Crystal record: BaZn2InSn (I-4m2)

BaZn2InSn was derived from BaAu2InSn (I-4m2) by replacing Au by Zn.

Method
Structure relaxed by r2SCAN in a DFT program. Relaxed separately: the hybrid HSE06.

Computing times, on virtual CPUs of a shared AMD EPYC server
Method | k-points | One run
r2SCAN | 9×9×9 | 84 s on 1 CPU
r2SCAN+SOC | 9×9×9 | 1.9 min on 1 CPU
HSE06 | 7×7×7 | 68 s on 4 CPUs
One run is the wall time to compute the 5-atom cell from scratch, at fixed geometry with those k-points, plus any analysis of its bands, orbitals and charges, which differs between methods.

The plasma energy is the unscreened one, from the bands' slopes on the Fermi surface, which was sampled on a fine grid of its own, and not on the k-mesh. It is not the plasmon's energy, which is shifted by transitions between bands. Among metals that have been measured, Drude fits to optical data mostly come within 10% of such values for simple and noble metals. They are up to about 40% lower for transition metals and their compounds, and lower still for strongly correlated ones. The mean over directions is a root mean square, and can be far from the value in any one direction: here the values in the basal plane and along c differ by a factor of up to 1.8. The resistivity is only the part that phonons cause in a perfect, ordered crystal, by the Boltzmann equation with harmonic phonons and no thermal expansion. In tests, half of 74 compounds measured 1.1 to 2 times r2SCAN's value, or 1.2 to 2.1 times PBEsol's, in part from their defects. A quarter measured more, carbides often several times as much, and a few about a third less than was computed. The mean over directions is the inverse of the mean conductivity, and is near a polycrystal's value. HSE06 tends to make a metal's bands too wide and its moments too large, so a GGA is often nearer to measurement.

Structure
The crystal is tetragonal (I-4m2). Its primitive cell in fractional coordinates:
a, b, c = 4.641, 4.641, 6.718 Å; α, β, γ = 110.21°, 69.79°, 90°
In 0.25 0.25 0.5
Sn 0.75 0.75 0.5
Ba 0 0 0
Zn 0.3925 0.6075 0.215
Zn 0.6075 0.3925 0.785

Properties
Formation energy (eV/atom): r2SCAN gives −0.427, HSE06 gives −0.402
Volume per atom (Å³): r2SCAN gives 25.26, HSE06 gives 25.56
Resistivity from phonons at 300 K (mean over directions), in μΩ cm: r2SCAN gives 22.0
Drude plasma energy (mean over directions), in eV: r2SCAN gives 4.96

It has no band gap in r2SCAN. It has none in HSE06 either.

Stability
At 0 K, r2SCAN finds no imaginary vibration in a supercell of 135 atoms.